Tetragonal VRuNiGa from first principles

The starting structure is a calculated one from the Alexandria database (agm005182142).

Structure relaxed by r2SCAN in our DFT code. Also run on that structure: the hybrid HSE06 (our DFT code). Relaxed separately: PBEsol (our DFT code) and the machine-learned potential MACE-MPA-0.

Computing times, on virtual CPUs of a shared AMD EPYC server
Method | k-points | One run
r2SCAN (our DFT code) | 13×13×13 | 81 s on 1 CPU
r2SCAN (VASP) | 13×13×13 | not given
PBEsol (our DFT code) | 13×13×13 | 49 s on 1 CPU
mBEEF (VASP) | 13×13×13 | not given
r2SCAN+rVV10 (our DFT code) | 13×13×13 | 43 s on 1 CPU
HSE06 (our DFT code) | 12×12×12 | 68 s on 8 CPUs
MACE-MPA-0 | n/a | under 1 s on 1 CPU
One run is the wall time to compute the 4-atom cell from scratch, at fixed geometry with those k-points, plus any analysis of its bands, orbitals and charges, which differs between methods.

The properties listed below are for a state with no moment on Ni. The Fermi velocity is from interpolated bands, which at times puts it 10 to 20% too low. HSE06 tends to make a metal's bands too wide and its moments too large, so a GGA is often nearer to measurement. The density of states is a broadened average over interpolated bands, and can be 20% or more from the value at the Fermi level itself.

The crystal is tetragonal, I-4m2 (No. 119), with a = 3.832 Å, c = 6.901 Å. Its sites are V 2a (0, 0, 0); Ni 2c (0, 1/2, 1/4); Ga 2b (0, 0, 1/2); Ru 2d (1/2, 0, 1/4).

Property | r2SCAN | HSE06 | PBEsol | MACE-MPA-0
Formation energy (eV/atom) | −0.378 | n/a | −0.351 | −0.318
Volume per atom (Å³) | 12.67 | n/a | 12.51 | 13.02
Bulk modulus (GPa) | n/a | n/a | 231 | 191
Density of states at E_F (states/eV per atom) | 0.57 | 0.18 | 0.78 | n/a
Shear modulus (GPa) | n/a | n/a | 68 | 58
Highest phonon at Γ (cm⁻¹) | n/a | n/a | 262 | 218
Mean Fermi velocity (10⁵ m/s) | 1.7 | 2.7 | 1.7 | n/a

It has no band gap in r2SCAN, and the states at the Fermi level are mainly V d and Ni d. It has none in HSE06 either.

At 0 K, PBEsol finds no imaginary vibration at the zone centre.